Relaxed structures: SrMg2SnSi

In SrMg2SnSi, one Sn atom in 5 was replaced by Ga, Ge or Sb. All runs used one cell of 25 atoms, in which the atoms and the lattice relaxed.

SrMg2SnSi (I4mm), relaxed in r2SCAN+SOC:
{"group": "I4mm", "cell": {"a": 4.63, "c": 11.792}, "sites": [["Mg", "4b", 0, 0.5, 0.2405], ["Si", "2a", 0, 0, 0.6156], ["Sn", "2a", 0, 0, 0.3881], ["Sr", "2a", 0, 0, 0.998]]}

SrMg2SnSi (I4mm), relaxed in HSE06:
{"group": "I4mm", "cell": {"a": 4.636, "c": 11.769}, "sites": [["Mg", "4b", 0, 0.5, 0.2405], ["Si", "2a", 0, 0, 0.6154], ["Sn", "2a", 0, 0, 0.3884], ["Sr", "2a", 0, 0, 0.9979]]}

Ga substituting for Sn in SrMg2SnSi (I4mm), 1 in 5, relaxed in r2SCAN:
{"group": "I4", "cell": {"a": 10.289, "c": 11.739}, "sites": [["Ga", "2a", 0, 0, 0.8114], ["Mg", "4b", 0, 0.5, 0.4609], ["Mg", "8c", 0.0969, 0.1939, 0.9533], ["Mg", "8c", 0.0999, 0.198, 0.462], ["Si", "2a", 0, 0, 0.5976], ["Si", "8c", 0.0996, 0.702, 0.0848], ["Sn", "8c", 0.0994, 0.7001, 0.312], ["Sr", "2a", 0, 0, 0.1999], ["Sr", "8c", 0.1004, 0.7023, 0.7017]]}

Ga substituting for Sn in SrMg2SnSi (I4mm), 1 in 5, relaxed in PBEsol:
{"group": "I4", "cell": {"a": 10.19, "c": 11.722}, "sites": [["Ga", "2a", 0, 0, 0.8103], ["Mg", "4b", 0, 0.5, 0.4612], ["Mg", "8c", 0.0971, 0.1941, 0.9536], ["Mg", "8c", 0.0999, 0.198, 0.4627], ["Si", "2a", 0, 0, 0.5988], ["Si", "8c", 0.0993, 0.7024, 0.0856], ["Sn", "8c", 0.0995, 0.7003, 0.3111], ["Sr", "2a", 0, 0, 0.199], ["Sr", "8c", 0.1002, 0.7017, 0.7009]]}

Ga substituting for Sn in SrMg2SnSi (I4mm), 1 in 5, relaxed in r2SCAN+SOC:
{"group": "I4", "cell": {"a": 10.29, "c": 11.728}, "sites": [["Ga", "2a", 0, 0, 0.8113], ["Mg", "4b", 0, 0.5, 0.4609], ["Mg", "8c", 0.0969, 0.1938, 0.9533], ["Mg", "8c", 0.0999, 0.1981, 0.4619], ["Si", "2a", 0, 0, 0.5973], ["Si", "8c", 0.0996, 0.7019, 0.0848], ["Sn", "8c", 0.0995, 0.7, 0.3121], ["Sr", "2a", 0, 0, 0.2002], ["Sr", "8c", 0.1005, 0.7022, 0.7017]]}

Ga substituting for Sn in SrMg2SnSi (I4mm), 1 in 5, relaxed in HSE06:
{"group": "I4", "cell": {"a": 10.297, "c": 11.728}, "sites": [["Ga", "2a", 0, 0, 0.8109], ["Mg", "4b", 0, 0.5, 0.4611], ["Mg", "8c", 0.097, 0.1941, 0.9538], ["Mg", "8c", 0.1, 0.198, 0.4617], ["Si", "2a", 0, 0, 0.5968], ["Si", "8c", 0.0997, 0.7018, 0.0854], ["Sn", "8c", 0.0995, 0.6999, 0.3117], ["Sr", "2a", 0, 0, 0.2001], ["Sr", "8c", 0.1005, 0.7023, 0.7015]]}

Ge substituting for Sn in SrMg2SnSi (I4mm), 1 in 5, relaxed in r2SCAN:
{"group": "I4", "cell": {"a": 10.304, "c": 11.691}, "sites": [["Ge", "2a", 0, 0, 0.8136], ["Mg", "4b", 0, 0.5, 0.46], ["Mg", "8c", 0.0975, 0.1943, 0.9544], ["Mg", "8c", 0.0994, 0.1988, 0.4616], ["Si", "2a", 0, 0, 0.5961], ["Si", "8c", 0.0991, 0.7016, 0.0831], ["Sn", "8c", 0.1008, 0.7001, 0.312], ["Sr", "2a", 0, 0, 0.2013], ["Sr", "8c", 0.0991, 0.7035, 0.7027]]}

Ge substituting for Sn in SrMg2SnSi (I4mm), 1 in 5, relaxed in PBEsol:
{"group": "I4", "cell": {"a": 10.192, "c": 11.706}, "sites": [["Ge", "2a", 0, 0, 0.8117], ["Mg", "4b", 0, 0.5, 0.4608], ["Mg", "8c", 0.0974, 0.1944, 0.9546], ["Mg", "8c", 0.0995, 0.1982, 0.4621], ["Si", "2a", 0, 0, 0.5976], ["Si", "8c", 0.0994, 0.7018, 0.0848], ["Sn", "8c", 0.1002, 0.7, 0.3108], ["Sr", "2a", 0, 0, 0.2], ["Sr", "8c", 0.0991, 0.7035, 0.7015]]}

Ge substituting for Sn in SrMg2SnSi (I4mm), 1 in 5, relaxed in r2SCAN+SOC:
{"group": "I4", "cell": {"a": 10.302, "c": 11.692}, "sites": [["Ge", "2a", 0, 0, 0.8136], ["Mg", "4b", 0, 0.5, 0.46], ["Mg", "8c", 0.0974, 0.1942, 0.9545], ["Mg", "8c", 0.0994, 0.1988, 0.4615], ["Si", "2a", 0, 0, 0.596], ["Si", "8c", 0.0991, 0.7016, 0.0831], ["Sn", "8c", 0.1008, 0.7, 0.312], ["Sr", "2a", 0, 0, 0.2013], ["Sr", "8c", 0.0991, 0.7036, 0.7027]]}

Ge substituting for Sn in SrMg2SnSi (I4mm), 1 in 5, relaxed in HSE06:
{"group": "I4", "cell": {"a": 10.314, "c": 11.673}, "sites": [["Ge", "2a", 0, 0, 0.8132], ["Mg", "4b", 0, 0.5, 0.4601], ["Mg", "8c", 0.0976, 0.1945, 0.9543], ["Mg", "8c", 0.0994, 0.1989, 0.4617], ["Si", "2a", 0, 0, 0.5964], ["Si", "8c", 0.0989, 0.7018, 0.0834], ["Sn", "8c", 0.1008, 0.7002, 0.3117], ["Sr", "2a", 0, 0, 0.2012], ["Sr", "8c", 0.0991, 0.7034, 0.7027]]}

Sb substituting for Sn in SrMg2SnSi (I4mm), 1 in 5, relaxed in r2SCAN:
{"group": "I4", "cell": {"a": 10.321, "c": 11.903}, "sites": [["Mg", "4b", 0, 0.5, 0.4588], ["Mg", "8c", 0.0979, 0.1997, 0.4547], ["Mg", "8c", 0.0994, 0.1993, 0.9663], ["Sb", "2a", 0, 0, 0.8183], ["Si", "2a", 0, 0, 0.5753], ["Si", "8c", 0.1018, 0.6967, 0.0852], ["Sn", "8c", 0.1044, 0.6965, 0.3109], ["Sr", "2a", 0, 0, 0.2046], ["Sr", "8c", 0.0985, 0.7044, 0.7003]]}

Sb substituting for Sn in SrMg2SnSi (I4mm), 1 in 5, relaxed in PBEsol:
{"group": "I4", "cell": {"a": 10.215, "c": 11.882}, "sites": [["Mg", "4b", 0, 0.5, 0.4594], ["Mg", "8c", 0.0987, 0.2003, 0.4572], ["Mg", "8c", 0.1, 0.1999, 0.9646], ["Sb", "2a", 0, 0, 0.8127], ["Si", "2a", 0, 0, 0.5802], ["Si", "8c", 0.1008, 0.6979, 0.0863], ["Sn", "8c", 0.1031, 0.6979, 0.3101], ["Sr", "2a", 0, 0, 0.2025], ["Sr", "8c", 0.0989, 0.7022, 0.6998]]}

Sb substituting for Sn in SrMg2SnSi (I4mm), 1 in 5, relaxed in r2SCAN+SOC:
{"group": "I4", "cell": {"a": 10.319, "c": 11.909}, "sites": [["Mg", "4b", 0, 0.5, 0.4588], ["Mg", "8c", 0.0978, 0.1995, 0.4543], ["Mg", "8c", 0.0993, 0.1993, 0.9668], ["Sb", "2a", 0, 0, 0.8195], ["Si", "2a", 0, 0, 0.5743], ["Si", "8c", 0.1021, 0.6965, 0.0853], ["Sn", "8c", 0.1046, 0.6962, 0.3108], ["Sr", "2a", 0, 0, 0.2049], ["Sr", "8c", 0.0983, 0.7051, 0.7003]]}

Sb substituting for Sn in SrMg2SnSi (I4mm), 1 in 5, relaxed in HSE06:
{"group": "I4", "cell": {"a": 10.343, "c": 11.839}, "sites": [["Mg", "4b", 0, 0.5, 0.4586], ["Mg", "8c", 0.0981, 0.2003, 0.4559], ["Mg", "8c", 0.0998, 0.1991, 0.9652], ["Sb", "2a", 0, 0, 0.8146], ["Si", "2a", 0, 0, 0.5783], ["Si", "8c", 0.1008, 0.6977, 0.0849], ["Sn", "8c", 0.1046, 0.6973, 0.311], ["Sr", "2a", 0, 0, 0.2044], ["Sr", "8c", 0.0989, 0.7023, 0.7008]]}
